Relaxed structures: HfCoAl2

The outermost plane of Al on both faces of a (001) film of HfCoAl2 was replaced by Ga, In or Sn. The film has 16 atoms in its cell. They relaxed, at the in-plane lattice that an earlier step gave it.

A (001) film of HfCoAl2, about 13 Å thick (on the ordered crystal's own axes), relaxed in PBEsol:
16
Lattice="5.0421 0.0001 0 -1.5422 3.6294 0 0 0 25.5264" pbc="T T F"
Al 3.147 1.337 6.566
Co 1.642 2.84 7.667
Hf 0.616 0.262 7.889
Al 3.05 1.296 9.146
Al 0.487 2.349 9.797
Co 1.8 0.765 11.095
Hf 2.929 3.387 11.148
Al 0.477 2.345 12.424
Al 3.023 1.284 13.103
Hf 0.571 0.243 14.379
Co 1.7 2.865 14.432
Al 3.013 1.28 15.73
Al 0.45 2.333 16.381
Hf 2.884 3.368 17.638
Co 1.858 0.789 17.86
Al 0.353 2.293 18.96

A (001) film of HfCoAl2, about 13 Å thick (on the ordered crystal's own axes), with Ga for the outermost Al, relaxed in PBEsol:
16
Lattice="5.0421 0.0001 0 -1.5422 3.6294 0 0 0 25.3952" pbc="T T F"
Ga 3.214 1.366 6.541
Co 1.654 2.845 7.619
Hf 0.632 0.269 7.798
Al 3.049 1.296 9.093
Al 0.488 2.35 9.727
Co 1.798 0.764 11.034
Hf 2.932 3.388 11.084
Al 0.476 2.345 12.357
Al 3.023 1.285 13.039
Hf 0.568 0.241 14.311
Co 1.702 2.866 14.361
Al 3.012 1.28 15.669
Al 0.451 2.334 16.302
Hf 2.868 3.361 17.597
Co 1.845 0.784 17.776
Ga 0.286 2.264 18.854

A (001) film of HfCoAl2, about 13 Å thick (on the ordered crystal's own axes), with In for the outermost Al, relaxed in PBEsol:
16
Lattice="5.0421 0.0001 0 -1.5422 3.6294 0 0 0 25.3952" pbc="T T F"
In 3.312 1.407 6.254
Co 1.579 2.814 7.63
Hf 0.645 0.274 7.834
Al 3.05 1.296 9.047
Al 0.479 2.346 9.746
Co 1.802 0.766 11.025
Hf 2.927 3.386 11.073
Al 0.478 2.345 12.363
Al 3.022 1.284 13.032
Hf 0.573 0.243 14.322
Co 1.697 2.864 14.371
Al 3.021 1.284 15.65
Al 0.45 2.334 16.348
Hf 2.854 3.355 17.561
Co 1.92 0.816 17.765
In 0.188 2.222 19.141

A (001) film of HfCoAl2, about 13 Å thick (on the ordered crystal's own axes), with Sn for the outermost Al, relaxed in PBEsol:
16
Lattice="5.0421 0.0001 0 -1.5422 3.6294 0 0 0 25.3952" pbc="T T F"
Sn 3.23 1.372 6.247
Co 1.602 2.823 7.687
Hf 0.621 0.264 7.815
Al 3.043 1.293 9.041
Al 0.468 2.341 9.749
Co 1.802 0.766 11.032
Hf 2.92 3.383 11.063
Al 0.475 2.344 12.362
Al 3.025 1.285 13.033
Hf 0.58 0.246 14.332
Co 1.698 2.864 14.363
Al 3.032 1.288 15.646
Al 0.457 2.337 16.355
Hf 2.879 3.366 17.58
Co 1.898 0.806 17.708
Sn 0.27 2.257 19.148
